Ga2Al3PSb3As (C2)

Ga2Al3PSb3As was derived from In2Al3PAs4 (Imm2; itself made from AlAs by substitution) by replacing In by Ga, then replacing 75% of the As by Sb in an ordered pattern.

HSE06: hybrid DFT (VASP), gave the structure
r2SCAN: meta-GGA DFT (VASP), relaxed for itself

Computing times, on virtual CPUs of a shared Intel Xeon server
Method | k-points | One run
HSE06 (VASP) | 2×2×2 | 9.1 min on 16 CPUs
r2SCAN (VASP) | 4×4×4 | 4.5 min on 8 CPUs
TASK (VASP) | 4×4×4 | 4.9 min on 4 CPUs
HSE03 (VASP) | 2×2×2 | 5.3 min on 16 CPUs
One run is the wall time to compute the 20-atom cell from scratch, at fixed geometry with those k-points, plus any analysis of its bands, orbitals and charges, which differs between methods. Semilocal runs correct the energies, forces and stresses of HSE06 (VASP) for a coarse k-mesh, and a single run's time leaves them out.

Spin-orbit coupling is left out of the properties listed below, though the crystal holds Sb. The formation energy's elemental references include orthorhombic P. The HSE06 k-mesh is coarse, which can put its gap about 0.1 eV off.

Property | Method and value
Band gap (eV) | HSE06 gives 1.23, r2SCAN gives 0.86
Formation energy (eV/atom) | HSE06 gives −0.355, r2SCAN gives −0.338
Volume per atom (Å³) | HSE06 gives 25.92, r2SCAN gives 25.97

In HSE06 the gap is direct in this ordered cell; the valence edge is mainly Sb p. PBEsol in the program VASP disagrees on the band gap, giving 0.48 eV.

At 0 K, the machine-learned potential MACE-MPA-0 finds no imaginary vibration in a supercell of 80 atoms. Its HSE06 energy of mixing from Ga2Al3PAs4 and Ga2Al3PSb4 in the Imm2 structure is +11 meV/atom.

Monoclinic, C2 (No. 5), with a = 5.920 Å, b = 29.602 Å, c = 5.917 Å, β = 90.0°
Al 4c (0.240, 0.1497, 0.733), 4c (0.228, 0.0497, 0.249), 4c (0.247, 0.3430, 0.744)
P 2a (0, 0.8020, 0), 2b (0, 0.2991, 1/2)
Sb 2a (0, 0.2027, 0), 2b (0, 0.7044, 1/2), 2a (0, 0.6001, 0), 2b (0, 0.4998, 1/2), 2a (0, 0.3960, 0), 2b (0, 0.8977, 1/2)
As 2b (0, 0.0993, 1/2), 2a (0, 0.0001, 0)
Ga 4c (0.253, 0.2569, 0.243), 4c (0.258, 0.4501, 0.235)